Relaxed structures: ZrSPo

A uniaxial stress strained ZrSPo along [100]. Positive strain is tensile. Indices refer to the conventional cell of the ordered crystal (Pnma). The atoms and the rest of the lattice relaxed, so that the only stress is the imposed one.

ZrSPo (Pnma), relaxed in vdW-DF2 (VASP):
{"group": "Pnma", "cell": {"a": 6.885, "b": 4.006, "c": 13.874}, "sites": [["Po", "4c", 0.0773, 0.75, 0.857], ["S", "4c", 0.0936, 0.25, 0.5973], ["Zr", "4c", 0.2305, 0.75, 0.4993]]}

ZrSPo (Pnma), relaxed in LDA (SIESTA):
{"group": "Pnma", "cell": {"a": 6.435, "b": 3.718, "c": 12.975}, "sites": [["Po", "4c", 0.075, 0.75, 0.8442], ["S", "4c", 0.0959, 0.25, 0.6067], ["Zr", "4c", 0.2319, 0.75, 0.4981]]}

ZrSPo (Pnma), +1% uniaxial strain along [100], relaxed in r2SCAN+D3(BJ) (our DFT code):
{"group": "Pnma", "cell": {"a": 6.693, "b": 3.852, "c": 13.281}, "sites": [["Po", "4c", 0.0765, 0.75, 0.8532], ["S", "4c", 0.092, 0.25, 0.6016], ["Zr", "4c", 0.2324, 0.75, 0.499]]}

ZrSPo (Pnma), +1% uniaxial strain along [100], relaxed in rVV10 (our DFT code):
{"group": "Pnma", "cell": {"a": 6.75, "b": 3.862, "c": 13.332}, "sites": [["Po", "4c", 0.0749, 0.75, 0.85], ["S", "4c", 0.0935, 0.25, 0.6034], ["Zr", "4c", 0.2306, 0.75, 0.4984]]}

ZrSPo (Pnma), +1% uniaxial strain along [100], relaxed in vdW-DF2 (VASP):
{"group": "Pnma", "cell": {"a": 6.955, "b": 3.999, "c": 13.845}, "sites": [["Po", "4c", 0.0763, 0.75, 0.8576], ["S", "4c", 0.0927, 0.25, 0.5973], ["Zr", "4c", 0.2298, 0.75, 0.4992]]}

ZrSPo (Pnma), +1% uniaxial strain along [100], relaxed in r2SCAN+rVV10 (our DFT code):
{"group": "Pnma", "cell": {"a": 6.698, "b": 3.855, "c": 13.294}, "sites": [["Po", "4c", 0.0767, 0.75, 0.8532], ["S", "4c", 0.092, 0.25, 0.6017], ["Zr", "4c", 0.2323, 0.75, 0.4991]]}

ZrSPo (Pnma), +1% uniaxial strain along [100], relaxed in HSE06+D3(BJ) (our DFT code):
{"group": "Pnma", "cell": {"a": 6.548, "b": 3.754, "c": 12.819}, "sites": [["Po", "4c", 0.0759, 0.75, 0.8464], ["S", "4c", 0.0918, 0.25, 0.6068], ["Zr", "4c", 0.234, 0.75, 0.4981]]}

ZrSPo (Pnma), +1% uniaxial strain along [100], relaxed in LDA (SIESTA):
{"group": "Pnma", "cell": {"a": 6.503, "b": 3.712, "c": 12.948}, "sites": [["Po", "4c", 0.0738, 0.75, 0.8449], ["S", "4c", 0.0946, 0.25, 0.6068], ["Zr", "4c", 0.2311, 0.75, 0.498]]}

ZrSPo (Pnma), +2% uniaxial strain along [100], relaxed in r2SCAN+D3(BJ) (our DFT code):
{"group": "Pnma", "cell": {"a": 6.76, "b": 3.846, "c": 13.26}, "sites": [["Po", "4c", 0.0755, 0.75, 0.8539], ["S", "4c", 0.091, 0.25, 0.6015], ["Zr", "4c", 0.2317, 0.75, 0.499]]}

ZrSPo (Pnma), +2% uniaxial strain along [100], relaxed in rVV10 (our DFT code):
{"group": "Pnma", "cell": {"a": 6.817, "b": 3.857, "c": 13.303}, "sites": [["Po", "4c", 0.0738, 0.75, 0.8506], ["S", "4c", 0.0926, 0.25, 0.6034], ["Zr", "4c", 0.2297, 0.75, 0.4983]]}

ZrSPo (Pnma), +2% uniaxial strain along [100], relaxed in vdW-DF2 (VASP):
{"group": "Pnma", "cell": {"a": 7.024, "b": 3.994, "c": 13.806}, "sites": [["Po", "4c", 0.0753, 0.75, 0.858], ["S", "4c", 0.0919, 0.25, 0.5973], ["Zr", "4c", 0.229, 0.75, 0.4991]]}

ZrSPo (Pnma), +2% uniaxial strain along [100], relaxed in r2SCAN+rVV10 (our DFT code):
{"group": "Pnma", "cell": {"a": 6.765, "b": 3.849, "c": 13.271}, "sites": [["Po", "4c", 0.0757, 0.75, 0.8538], ["S", "4c", 0.091, 0.25, 0.6016], ["Zr", "4c", 0.2316, 0.75, 0.499]]}

ZrSPo (Pnma), +2% uniaxial strain along [100], relaxed in HSE06+D3(BJ) (our DFT code):
{"group": "Pnma", "cell": {"a": 6.613, "b": 3.747, "c": 12.804}, "sites": [["Po", "4c", 0.0748, 0.75, 0.847], ["S", "4c", 0.0907, 0.25, 0.6068], ["Zr", "4c", 0.2333, 0.75, 0.498]]}

ZrSPo (Pnma), +2% uniaxial strain along [100], relaxed in LDA (SIESTA):
{"group": "Pnma", "cell": {"a": 6.567, "b": 3.707, "c": 12.922}, "sites": [["Po", "4c", 0.0722, 0.75, 0.8456], ["S", "4c", 0.0937, 0.25, 0.6067], ["Zr", "4c", 0.2303, 0.75, 0.4978]]}

ZrSPo (Pnma), +3% uniaxial strain along [100], relaxed in r2SCAN+D3(BJ) (our DFT code):
{"group": "Pnma", "cell": {"a": 6.826, "b": 3.84, "c": 13.237}, "sites": [["Po", "4c", 0.0745, 0.75, 0.8545], ["S", "4c", 0.0901, 0.25, 0.6014], ["Zr", "4c", 0.2309, 0.75, 0.4989]]}

ZrSPo (Pnma), +3% uniaxial strain along [100], relaxed in rVV10 (our DFT code):
{"group": "Pnma", "cell": {"a": 6.884, "b": 3.851, "c": 13.275}, "sites": [["Po", "4c", 0.0727, 0.75, 0.8512], ["S", "4c", 0.0917, 0.25, 0.6033], ["Zr", "4c", 0.2289, 0.75, 0.4981]]}

ZrSPo (Pnma), +3% uniaxial strain along [100], relaxed in vdW-DF2 (VASP):
{"group": "Pnma", "cell": {"a": 7.093, "b": 3.988, "c": 13.778}, "sites": [["Po", "4c", 0.0746, 0.75, 0.8586], ["S", "4c", 0.091, 0.25, 0.5973], ["Zr", "4c", 0.2282, 0.75, 0.499]]}

ZrSPo (Pnma), +3% uniaxial strain along [100], relaxed in r2SCAN+rVV10 (our DFT code):
{"group": "Pnma", "cell": {"a": 6.831, "b": 3.843, "c": 13.249}, "sites": [["Po", "4c", 0.0748, 0.75, 0.8544], ["S", "4c", 0.09, 0.25, 0.6015], ["Zr", "4c", 0.2308, 0.75, 0.4989]]}

ZrSPo (Pnma), +3% uniaxial strain along [100], relaxed in HSE06+D3(BJ) (our DFT code):
{"group": "Pnma", "cell": {"a": 6.678, "b": 3.741, "c": 12.786}, "sites": [["Po", "4c", 0.0737, 0.75, 0.8476], ["S", "4c", 0.0898, 0.25, 0.6066], ["Zr", "4c", 0.2326, 0.75, 0.4979]]}

ZrSPo (Pnma), +3% uniaxial strain along [100], relaxed in LDA (SIESTA):
{"group": "Pnma", "cell": {"a": 6.632, "b": 3.701, "c": 12.895}, "sites": [["Po", "4c", 0.0708, 0.75, 0.8462], ["S", "4c", 0.0927, 0.25, 0.6067], ["Zr", "4c", 0.2294, 0.75, 0.4976]]}

ZrSPo (Pnma), +3% uniaxial strain along [100], other dimensions held, relaxed in r2SCAN+D3(BJ) (our DFT code):
{"group": "Pnma", "cell": {"a": 6.826, "b": 3.859, "c": 13.303}, "sites": [["Po", "4c", 0.0753, 0.75, 0.8553], ["S", "4c", 0.0905, 0.25, 0.6008], ["Zr", "4c", 0.2309, 0.75, 0.499]]}

ZrSPo (Pnma), +3% uniaxial strain along [100], other dimensions held, relaxed in rVV10 (our DFT code):
{"group": "Pnma", "cell": {"a": 6.884, "b": 3.868, "c": 13.36}, "sites": [["Po", "4c", 0.0732, 0.75, 0.8522], ["S", "4c", 0.0921, 0.25, 0.6024], ["Zr", "4c", 0.2288, 0.75, 0.4983]]}

ZrSPo (Pnma), +3% uniaxial strain along [100], other dimensions held, relaxed in vdW-DF2 (VASP):
{"group": "Pnma", "cell": {"a": 7.093, "b": 4.006, "c": 13.869}, "sites": [["Po", "4c", 0.075, 0.75, 0.8596], ["S", "4c", 0.0915, 0.25, 0.5963], ["Zr", "4c", 0.228, 0.75, 0.4991]]}

ZrSPo (Pnma), +3% uniaxial strain along [100], other dimensions held, relaxed in r2SCAN+rVV10 (our DFT code):
{"group": "Pnma", "cell": {"a": 6.831, "b": 3.862, "c": 13.316}, "sites": [["Po", "4c", 0.0751, 0.75, 0.8553], ["S", "4c", 0.0905, 0.25, 0.6007], ["Zr", "4c", 0.2307, 0.75, 0.499]]}

ZrSPo (Pnma), +3% uniaxial strain along [100], other dimensions held, relaxed in HSE06+D3(BJ) (our DFT code):
{"group": "Pnma", "cell": {"a": 6.678, "b": 3.761, "c": 12.841}, "sites": [["Po", "4c", 0.0745, 0.75, 0.8484], ["S", "4c", 0.0902, 0.25, 0.6059], ["Zr", "4c", 0.2324, 0.75, 0.4981]]}

ZrSPo (Pnma), +3% uniaxial strain along [100], other dimensions held, relaxed in LDA (SIESTA):
{"group": "Pnma", "cell": {"a": 6.632, "b": 3.719, "c": 12.971}, "sites": [["Po", "4c", 0.0711, 0.75, 0.8472], ["S", "4c", 0.0934, 0.25, 0.6058], ["Zr", "4c", 0.2292, 0.75, 0.4977]]}
